Crystal record: TaWRu4In2 (R-3m)

This crystal was derived from TaRu2In (Fm-3m) by making a 1 + 1 superlattice of Ta and W (111) planes.

r2SCAN: meta-GGA DFT (our DFT code), gave the structure
HSE06: hybrid DFT (our DFT code), relaxed for itself
PBEsol: plane-wave DFT (our DFT code), relaxed for itself
PET-OMat-S: machine-learned potential, relaxed for itself

Computing times, on virtual CPUs of a shared Intel Xeon server
Method | k-points | One run
r2SCAN (our DFT code) | 11×11×11 | 1.9 min on 2 CPUs
r2SCAN (VASP) | 11×11×11 | not given
PBEsol (our DFT code) | 11×11×11 | 2.8 min on 1 CPU
v2-sregTM (VASP) | 11×11×11 | not given
r2SCAN+rVV10 (our DFT code) | 11×11×11 | 3 min on 4 CPUs
HSE06 (our DFT code) | 10×10×10 | 1.8 min on 16 CPUs
HSE12s (our DFT code) | 10×10×10 | 4.2 min on 16 CPUs
PET-OMat-S | n/a | under 1 s on 1 CPU
One run is the wall time to compute the 8-atom cell from scratch, at fixed geometry with those k-points, plus any analysis of its bands, orbitals and charges, which differs between methods.

HSE06 tends to make a metal's bands too wide and its moments too large, so a GGA is often nearer to measurement. The density of states is a broadened average over interpolated bands, and can be 20% or more from the value at the Fermi level itself.

The crystal is trigonal (R-3m). Its primitive cell in extended XYZ format, in Å:
8
Lattice="2.2279 -3.8588 0 -4.4558 0 0 0 2.5725 -7.2894" pbc="T T T"
Ru -2.228 1.286 -6.398
Ru 0 0 -2.714
Ru -2.228 -1.286 -4.575
Ru 0 -2.573 -0.891
In 0 0 -5.462
In -2.228 -1.286 -1.828
W 0 0 0
Ta -2.228 1.286 -3.645

Formation energy (eV/atom): r2SCAN gives −0.162, HSE06 gives −0.256, PBEsol gives −0.085, PET-OMat-S gives −0.086
Volume per atom (Å³): r2SCAN gives 15.67, HSE06 gives 15.48, PBEsol gives 15.45, PET-OMat-S gives 15.98
Bulk modulus (GPa): PET-OMat-S gives 221
Density of states within 0.4 eV of E_F (states/eV per atom): r2SCAN gives 0.82, HSE06 gives 0.70, PBEsol gives 0.80

It has no band gap in r2SCAN, and the states at the Fermi level are mainly Ru d and W d. It has none in HSE06 or HSE12s either.

At 0 K, PET-OMat-S finds no imaginary vibration in a supercell of 32 atoms.